Monoclinic VIrSe4 from first principles

This crystal was built from MnPtSe4 (C2/m) by replacing Mn by V, then replacing Pt by Ir.

rev-vdW-DF2: plane-wave DFT (VASP), gave the structure
r2SCAN+rVV10: meta-GGA DFT (VASP), at the rev-vdW-DF2 geometry

Computing times, on virtual CPUs of a shared Intel Xeon server
Method | k-points | One run
rev-vdW-DF2 (VASP) | 10×6×10 | not given
r2SCAN+rVV10 (VASP) | 10×6×10 | not given
HSE06 (VASP) | 6×4×6 | not given
PBEsol+DMFT (w2dynamics) | 10×6×10 | 11 min on 8 CPUs
One run is the wall time to compute the 6-atom cell from scratch, at fixed geometry with those k-points, plus any analysis of its bands, orbitals and charges, which differs between methods. DMFT's k-points and times are for primitive cells, which can have fewer atoms, and one run covers its bands and all the iterations of its loop.

A machine-learned potential finds that this structure, once disturbed, distorts and gains at least 120 meV per atom. The density of states is a broadened average over interpolated bands, and can be 20% or more from the value at the Fermi level itself. The spins were started parallel, and another order may lie lower.

{"space_group": "C2/m (No. 12)", "abc_angstrom": [12.752, 3.564, 5.962], "angles": [90, 116.73, 90], "sites": [["V", "2a", 0, 0, 0], ["Se", "4i", 0.1299, 0, 0.4626], ["Se", "4i", 0.369, 0, 0.0329], ["Ir", "2d", 0, 0.5, 0.5]]}

Property | Method and value
Formation energy (eV/atom) | rev-vdW-DF2 gives −0.409
Spin moment per atom (μB) | rev-vdW-DF2 gives 0.15, r2SCAN+rVV10 gives 0.15
Volume per atom (Å³) | rev-vdW-DF2 gives 20.17
Density of states at E_F (states/eV per atom) | rev-vdW-DF2 gives 0.91, r2SCAN+rVV10 gives 0.71

It has no band gap in rev-vdW-DF2, and the states at the Fermi level are mainly V d, Se p and Ir d. Dynamical mean-field theory (PBEsol+DMFT in w2dynamics; U = 4.9 eV and J = 0.64 eV on V d; a static U of 3 eV on Se p) describes the paramagnet at 600 K. Such results depend on U and J, and some true Mott insulators stay metals. The paramagnet is a metal whose quasiparticles are damped, so its mass enhancement is rough. It has a mass enhancement of 1.8 and unscreened d moments of up to 1.1 μB.